Relaxed structures: WMoS2Se2

Biaxial strain was applied to WMoS2Se2 in the (0001) plane. Positive strain is tensile. The atoms and the rest of the lattice relaxed, so that the only stress is the imposed one.

WMoS2Se2 (P3m1), +1.5% biaxial strain in the (0001) plane, relaxed in PBE+D3(BJ) (VASP):
{"group": "P3m1", "cell": {"a": 3.262, "c": 12.338}, "sites": [["Mo", "1a", 0, 0, 0.7449], ["S", "1a", 0, 0, 0.1218], ["S", "1b", "1/3", "2/3", 0.6223], ["Se", "1a", 0, 0, 0.3835], ["Se", "1b", "1/3", "2/3", 0.8823], ["W", "1b", "1/3", "2/3", 0.2452]]}

WMoS2Se2 (P3m1), +3% biaxial strain in the (0001) plane, relaxed in PBE+D3(BJ) (VASP):
{"group": "P3m1", "cell": {"a": 3.31, "c": 12.275}, "sites": [["Mo", "1a", 0, 0, 0.7449], ["S", "1a", 0, 0, 0.1225], ["S", "1b", "1/3", "2/3", 0.6229], ["Se", "1a", 0, 0, 0.3828], ["Se", "1b", "1/3", "2/3", 0.8817], ["W", "1b", "1/3", "2/3", 0.2452]]}

WMoS2Se2 (P3m1), +4.5% biaxial strain in the (0001) plane, relaxed in PBE+D3(BJ) (VASP):
{"group": "P3m1", "cell": {"a": 3.358, "c": 12.214}, "sites": [["Mo", "1a", 0, 0, 0.7449], ["S", "1a", 0, 0, 0.1232], ["S", "1b", "1/3", "2/3", 0.6235], ["Se", "1a", 0, 0, 0.3821], ["Se", "1b", "1/3", "2/3", 0.8811], ["W", "1b", "1/3", "2/3", 0.2452]]}

WMoS2Se2 (P3m1), +4.5% biaxial strain in the (0001) plane, other dimensions held, relaxed in PBE+D3(BJ) (VASP):
{"group": "P3m1", "cell": {"a": 3.358, "c": 12.411}, "sites": [["Mo", "1a", 0, 0, 0.745], ["S", "1a", 0, 0, 0.125], ["S", "1b", "1/3", "2/3", 0.6253], ["Se", "1a", 0, 0, 0.3802], ["Se", "1b", "1/3", "2/3", 0.8792], ["W", "1b", "1/3", "2/3", 0.2453]]}
